Relaxed structures: Mo3ReS5Se3

In Mo3ReS5Se3, a fraction x of the Se atoms was replaced by Te. Every composition used one cell of 12 atoms with 3 of these sites, and the atoms and the lattice relaxed.

Mo3ReS5Se3 (Pm), relaxed in rev-vdW-DF2 (VASP):
{"group": "Pm", "cell": {"a": 5.561, "b": 3.213, "c": 12.595, "beta": 90.13}, "sites": [["Mo", "1a", 0.8354, 0, 0.2404], ["Mo", "1b", 0.3343, 0.5, 0.2401], ["Mo", "1b", 0.6811, 0.5, 0.7576], ["Re", "1a", 0.1498, 0, 0.7575], ["S", "1a", 0.1674, 0, 0.1177], ["S", "1a", 0.8325, 0, 0.8833], ["S", "1b", 0.3312, 0.5, 0.6387], ["S", "1b", 0.332, 0.5, 0.8765], ["S", "1b", 0.6677, 0.5, 0.118], ["Se", "1a", 0.1698, 0, 0.3774], ["Se", "1a", 0.8307, 0, 0.6157], ["Se", "1b", 0.6681, 0.5, 0.3769]]}
